Computed properties of ZrTiGe2S8 (Immm)

ZrTiGe2S8 was modelled from ZrTiGe2O8 (Immm; itself made from TiO2 by substitution) by replacing O by S.

We optimised the atoms and lattice with plane-wave PBE in Quantum ESPRESSO, keeping the symmetry. We then ran SCAN (VASP) on the result. For comparison we relaxed it with the machine-learned potential MACE-MPA-0.

Computing times, on virtual CPUs of a shared server
Method | k-points | One run
PBE (Quantum ESPRESSO) | 5×5×5 | 4.8 min on 8 CPUs
SCAN (VASP) | 5×5×5 | not given
MACE-MPA-0 | n/a | under 1 s on 1 CPU
One run is the wall time to compute the 12-atom cell from scratch, at fixed geometry with those k-points, plus any analysis of its bands, orbitals and charges, which differs between methods.

A machine-learned potential finds that this structure, once disturbed, distorts and gains at least 47 meV per atom. The density of states is a broadened average over interpolated bands, and can be 20% or more from the value at the Fermi level itself. The formation energy's elemental references include the S8 molecule.

The crystal is orthorhombic (Immm). Its primitive cell in POSCAR format:
ZrTiGe2S8
1.0
-3.5616 4.2382 4.1506
3.5616 -4.2382 4.1506
3.5616 4.2382 -4.1506
S Ti Ge Zr
8 1 2 1
Direct
0.6977 0.7385 0.4362
0.8112 0.3112 0.5
0.1888 0.6888 0.5
0.3023 0.7385 0.0408
0.6977 0.2615 0.9592
0.8081 0.8081 0
0.1919 0.1919 0
0.3023 0.2615 0.5638
0.5 0.5 0
0 0.7511 0.7511
0 0.2489 0.2489
0.5 0 0.5

Property | Method and value
Formation energy (eV/atom) | PBE gives −0.652, MACE-MPA-0 gives −0.629
Volume per atom (Å³) | PBE gives 20.88, MACE-MPA-0 gives 20.58
Density of states within 0.4 eV of E_F (states/eV per atom) | PBE gives 0.22, SCAN gives 0.17

It has no band gap in PBE, and the states at the Fermi level are mainly S p.

At 0 K, MACE-MPA-0 finds it unstable against strain.